Relaxed structures: ZnSnSi2O7

One point defect at a time was put into ZnSnSi2O7: Zn-on-Sn antisite; Sn interstitial; F interstitial. The perfect cell has 44 atoms. Its lattice was held, and the atoms relaxed.

ZnSnSi2O7 (C2/c), relaxed in r2SCAN:
{"group": "C2/c", "cell": {"a": 6.491, "b": 8.362, "c": 9.389, "beta": 103.66}, "sites": [["O", "4a", 0, 0, 0], ["O", "8f", 0.1035, 0.4983, 0.8894], ["O", "8f", 0.2253, 0.1628, 0.3585], ["O", "8f", 0.2416, 0.1584, 0.8558], ["Si", "8f", 0.222, 0, 0.4539], ["Sn", "4e", 0, 0.3153, 0.25], ["Zn", "4e", 0, 0.3017, 0.75]]}

ZnSnSi2O7 (C2/c), relaxed in PBEsol:
{"group": "C2/c", "cell": {"a": 6.456, "b": 8.39, "c": 9.421, "beta": 103.32}, "sites": [["O", "4a", 0, 0, 0], ["O", "8f", 0.1005, 0.4979, 0.8893], ["O", "8f", 0.2283, 0.1636, 0.3585], ["O", "8f", 0.2411, 0.1597, 0.8559], ["Si", "8f", 0.2245, 0.0002, 0.4537], ["Sn", "4e", 0, 0.3147, 0.25], ["Zn", "4e", 0, 0.3018, 0.75]]}

A neutral Zn-on-Sn antisite in ZnSnSi2O7 (C2/c), 44-atom cell, spin-polarized, relaxed in r2SCAN:
{"group": "C2", "cell": {"a": 18.363, "b": 8.362, "c": 6.491, "beta": 96.42}, "sites": [["O", "4c", 0.052, 0.5865, 0.3122], ["O", "4c", 0.0525, 0.9105, 0.3127], ["O", "4c", 0.0547, 0.0864, 0.8287], ["O", "4c", 0.0549, 0.4091, 0.8279], ["O", "4c", 0.07, 0.7493, 0.9663], ["O", "4c", 0.07, 0.2553, 0.4837], ["O", "4c", 0.1217, 0.7367, 0.6198], ["O", "4c", 0.1222, 0.2395, 0.1341], ["O", "4c", 0.18, 0.7547, 0.2837], ["O", "4c", 0.1819, 0.2529, 0.7966], ["O", "4c", 0.1947, 0.91, 0.9095], ["O", "4c", 0.1951, 0.4148, 0.4216], ["O", "4c", 0.1969, 0.0945, 0.4455], ["O", "4c", 0.1976, 0.5903, 0.9366], ["Si", "4c", 0.0999, 0.7474, 0.3735], ["Si", "4c", 0.1025, 0.2482, 0.8865], ["Si", "4c", 0.1466, 0.2525, 0.3786], ["Si", "4c", 0.1475, 0.7468, 0.8633], ["Sn", "2a", 0, 0.9365, 0], ["Sn", "4c", 0.2493, 0.5671, 0.2483], ["Zn", "2a", 0, 0.5539, 0], ["Zn", "2b", 0, 0.0631, 0.5], ["Zn", "2b", 0, 0.4434, 0.5], ["Zn", "4c", 0.2498, 0.9492, 0.2548]]}

A neutral Zn-on-Sn antisite in ZnSnSi2O7 (C2/c), 44-atom cell, spin-polarized, relaxed in PBEsol:
{"group": "C2", "cell": {"a": 18.457, "b": 8.39, "c": 6.456, "beta": 96.58}, "sites": [["O", "4c", 0.0522, 0.5859, 0.3148], ["O", "4c", 0.0529, 0.9119, 0.3125], ["O", "4c", 0.0542, 0.4104, 0.826], ["O", "4c", 0.0545, 0.0851, 0.8245], ["O", "4c", 0.0698, 0.748, 0.9699], ["O", "4c", 0.0702, 0.255, 0.4869], ["O", "4c", 0.1215, 0.2384, 0.1328], ["O", "4c", 0.1227, 0.7425, 0.6211], ["O", "4c", 0.1802, 0.7538, 0.2814], ["O", "4c", 0.1816, 0.2535, 0.7937], ["O", "4c", 0.1949, 0.9117, 0.9175], ["O", "4c", 0.1956, 0.414, 0.4226], ["O", "4c", 0.1967, 0.0923, 0.4443], ["O", "4c", 0.1976, 0.5895, 0.9358], ["Si", "4c", 0.1, 0.7474, 0.372], ["Si", "4c", 0.1014, 0.2492, 0.8819], ["Si", "4c", 0.1467, 0.2518, 0.3794], ["Si", "4c", 0.1477, 0.7479, 0.8675], ["Sn", "2a", 0, 0.9368, 0], ["Sn", "4c", 0.2497, 0.566, 0.2479], ["Zn", "2a", 0, 0.5513, 0], ["Zn", "2b", 0, 0.0624, 0.5], ["Zn", "2b", 0, 0.4439, 0.5], ["Zn", "4c", 0.2493, 0.9485, 0.2535]]}

A neutral Sn interstitial in ZnSnSi2O7 (C2/c), 44-atom cell, relaxed in r2SCAN:
45
Lattice="6.4754 0 -0.4443 0 -8.362 0 0.4003 4.181 -9.1726" pbc="T T T"
Zn 5.101 -0.475 -9.345
O 4.053 3.453 -8.575
O 0.671 -3.513 -8.333
O 3.954 0.749 -8.272
O 5.009 -2.177 -8.158
O 0.88 -0.821 -8.162
O 1.736 2.109 -8.16
Si 4.429 2.191 -7.651
Si 1.09 -2.24 -7.377
O 5.988 2.232 -7.391
O 2.669 -2.546 -7.244
Si 4.19 -2.371 -6.772
Si 1.076 2.159 -6.677
Zn 3.112 0.167 -6.502
O 3.782 2.085 -6.158
O 4.652 -3.675 -5.94
O 0.498 -2.138 -5.876
O 1.446 0.757 -5.949
O 1.494 -4.941 -5.752
O 4.286 -1.08 -5.83
Zn 6.671 -3.761 -5.089
Sn 6.642 -0.415 -5.019
Sn 3.417 -4.813 -4.838
O 5.407 -5.221 -4.082
O 2.286 -3.47 -3.906
O 6.432 -2.336 -3.652
O 2.145 -0.813 -3.74
Sn 3.901 0.326 -3.554
O 2.872 -6.1 -3.414
Si 2.448 -2.203 -2.954
Si 6.152 -5.823 -2.788
O 4.055 -2.109 -2.712
O 0.751 -7.071 -2.332
Si 5.607 -2.159 -2.275
O 0.92 -4.804 -2.038
Si 2.151 -6.164 -1.934
O 5.16 -6.113 -1.559
O 5.869 -0.714 -1.57
O 2.946 -7.629 -1.378
O 1.896 -2.179 -1.431
O 5.827 -3.295 -1.136
O 2.793 -5.163 -0.761
Sn 4.844 -7.793 -0.403
Sn 1.395 -3.734 -0.253
Zn 1.598 -0.46 -0.267

A neutral Sn interstitial in ZnSnSi2O7 (C2/c), 44-atom cell, relaxed in PBEsol:
45
Lattice="6.4403 0 -0.4548 0 -8.3897 0 0.4097 4.1949 -9.2195" pbc="T T T"
Zn 5.113 -0.477 -9.379
O 3.998 3.489 -8.605
O 0.696 -3.533 -8.388
O 3.929 0.732 -8.307
O 5.031 -2.194 -8.193
O 0.817 -0.807 -8.215
O 1.758 2.119 -8.204
Si 4.374 2.201 -7.696
O 5.949 2.265 -7.48
Si 1.053 -2.231 -7.418
O 2.657 -2.472 -7.294
Si 4.187 -2.363 -6.804
Si 1.071 2.168 -6.725
Zn 3.1 0.161 -6.503
O 3.77 2.076 -6.176
O 4.625 -3.686 -5.973
O 1.415 0.747 -6.001
O 0.485 -2.148 -5.895
O 4.313 -1.063 -5.857
O 1.486 -4.954 -5.796
Zn 6.639 -3.771 -5.13
Sn 6.608 -0.396 -5.04
Sn 3.398 -4.832 -4.859
O 5.392 -5.209 -4.113
O 2.232 -3.506 -3.935
O 2.145 -0.806 -3.772
O 6.504 -2.334 -3.641
Sn 3.922 0.306 -3.553
O 2.88 -6.131 -3.429
Si 2.384 -2.219 -2.983
Si 6.113 -5.839 -2.806
O 4.045 -2.153 -2.837
O 0.742 -7.101 -2.371
Si 5.577 -2.177 -2.306
O 0.933 -4.826 -2.035
Si 2.148 -6.189 -1.944
O 5.114 -6.137 -1.574
O 5.82 -0.715 -1.603
O 2.925 -7.675 -1.394
O 1.96 -2.188 -1.407
O 5.793 -3.309 -1.156
O 2.793 -5.211 -0.737
Sn 4.813 -7.827 -0.406
Zn 1.6 -0.468 -0.267
Sn 1.41 -3.755 -0.242
